Relaxed structures: Sc2IrCo

The Co and Ir atoms of Sc2IrCo were arranged in different patterns on the sites that they share. All patterns used one cell of 16 atoms with 8 of these sites, and the atoms and the lattice relaxed.

Sc2IrCo (P4/mmm), P4/mmm order with 67% unlike pairs, spin-polarized, relaxed in PBEsol (VASP):
{"group": "P4/mmm", "cell": {"a": 4.445, "c": 3.147}, "sites": [["Co", "1a", 0, 0, 0], ["Ir", "1c", 0.5, 0.5, 0], ["Sc", "2e", 0, 0.5, 0.5]]}

Sc2IrCo (P4/mmm), P4/mmm order with 33% unlike pairs, spin-polarized, relaxed in PBEsol (VASP):
{"group": "P4/mmm", "cell": {"a": 3.13, "c": 6.303}, "sites": [["Co", "1a", 0, 0, 0], ["Ir", "1b", 0, 0, 0.5], ["Sc", "2h", 0.5, 0.5, 0.2414]]}
